Relaxed structures: Mo3VS6Te2

In Mo3VS6Te2, one S atom in 18 (site 6 of 6) was replaced by P or Br. All runs used one cell of 36 atoms, in which the atoms and the lattice relaxed.

Mo3VS6Te2 (P3m1), spin-polarized, relaxed in PBE+D3(BJ) (VASP):
{"group": "P3m1", "cell": {"a": 3.23, "c": 24.811}, "sites": [["Mo", "1b", "1/3", "2/3", 0.3748], ["Mo", "1b", "1/3", "2/3", 0.8702], ["Mo", "1c", "2/3", "1/3", 0.1339], ["S", "1b", "1/3", "2/3", 0.072], ["S", "1b", "1/3", "2/3", 0.1959], ["S", "1b", "1/3", "2/3", 0.5523], ["S", "1c", "2/3", "1/3", 0.3129], ["S", "1c", "2/3", "1/3", 0.4369], ["S", "1c", "2/3", "1/3", 0.8095], ["Te", "1b", "1/3", "2/3", 0.6852], ["Te", "1c", "2/3", "1/3", 0.949], ["V", "1c", "2/3", "1/3", 0.6073]]}

P substituting for S (site 6 of 6) in Mo3VS6Te2 (P3m1), 1 in 18, spin-polarized, relaxed in PBE+D3(BJ) (VASP):
{"group": "P31m", "cell": {"a": 5.605, "c": 24.604}, "sites": [["Mo", "1a", 0, 0, 0.1354], ["Mo", "2b", "1/3", "2/3", 0.1354], ["Mo", "3c", 0, 0.6661, 0.3752], ["Mo", "3c", 0, 0.6667, 0.87], ["P", "1a", 0, 0, 0.4382], ["S", "1a", 0, 0, 0.3136], ["S", "1a", 0, 0, 0.8088], ["S", "2b", "1/3", "2/3", 0.313], ["S", "2b", "1/3", "2/3", 0.4372], ["S", "2b", "1/3", "2/3", 0.8088], ["S", "3c", 0, 0.6666, 0.0731], ["S", "3c", 0, 0.6668, 0.198], ["S", "3c", 0, 0.6686, 0.5501], ["Te", "1a", 0, 0, 0.9494], ["Te", "2b", "1/3", "2/3", 0.9494], ["Te", "3c", 0, 0.6659, 0.684], ["V", "1a", 0, 0, 0.606], ["V", "2b", "1/3", "2/3", 0.605]]}

Br substituting for S (site 6 of 6) in Mo3VS6Te2 (P3m1), 1 in 18, spin-polarized, relaxed in PBE+D3(BJ) (VASP):
{"group": "P31m", "cell": {"a": 5.614, "c": 24.819}, "sites": [["Br", "1a", 0, 0, 0.5543], ["Mo", "1a", 0, 0, 0.8668], ["Mo", "2b", "1/3", "2/3", 0.8667], ["Mo", "3c", 0, 0.3334, 0.1299], ["Mo", "3c", 0, 0.3448, 0.6263], ["S", "1a", 0, 0, 0.1905], ["S", "1a", 0, 0, 0.685], ["S", "2b", "1/3", "2/3", 0.1905], ["S", "2b", "1/3", "2/3", 0.5639], ["S", "2b", "1/3", "2/3", 0.689], ["S", "3c", 0, 0.3331, 0.805], ["S", "3c", 0, 0.3334, 0.9285], ["S", "3c", 0, 0.3345, 0.4468], ["Te", "1a", 0, 0, 0.0514], ["Te", "2b", "1/3", "2/3", 0.0514], ["Te", "3c", 0, 0.3332, 0.3145], ["V", "1a", 0, 0, 0.3919], ["V", "2b", "1/3", "2/3", 0.3918]]}
